Relaxed structures: Ni

The amount of Zn in strained Ni was varied, by putting it in place of one Ni atom in cells of 27, 16 and 8 atoms. In each cell the atoms and the lattice normal to the strained plane relaxed.

Zn substituting for Ni in Ni (I4/mmm), under +1.5% of biaxial strain in the (001) plane, 3.7% Zn, spin-polarized, relaxed in PBE (VASP):
{"group": "I4/mmm", "cell": {"a": 7.576, "c": 10.416}, "sites": [["Ni", "4e", 0, 0, 0.3329], ["Ni", "8h", 0.167, 0.167, 0.5], ["Ni", "8i", 0, 0.3352, 0], ["Ni", "16m", 0.1677, 0.1677, 0.1675], ["Ni", "16n", 0, 0.3335, 0.3332], ["Zn", "2a", 0, 0, 0]]}

Zn substituting for Ni in Ni (I4/mmm), under +1.5% of biaxial strain in the (001) plane, 6.25% Zn, spin-polarized, relaxed in PBE (VASP):
{"group": "I4/mmm", "cell": {"a": 7.142, "c": 6.969}, "sites": [["Ni", "2b", 0, 0, 0.5], ["Ni", "4c", 0, 0.5, 0], ["Ni", "8h", 0.2479, 0.2479, 0.5], ["Ni", "16n", 0, 0.2523, 0.2521], ["Zn", "2a", 0, 0, 0]]}

Zn substituting for Ni in Ni (I4/mmm), under +1.5% of biaxial strain in the (001) plane, 12.5% Zn, spin-polarized, relaxed in PBE (VASP):
{"group": "I4/mmm", "cell": {"a": 5.051, "c": 7.019}, "sites": [["Ni", "2b", 0, 0, 0.5], ["Ni", "4c", 0, 0.5, 0], ["Ni", "8f", 0.25, 0.25, 0.25], ["Zn", "2a", 0, 0, 0]]}
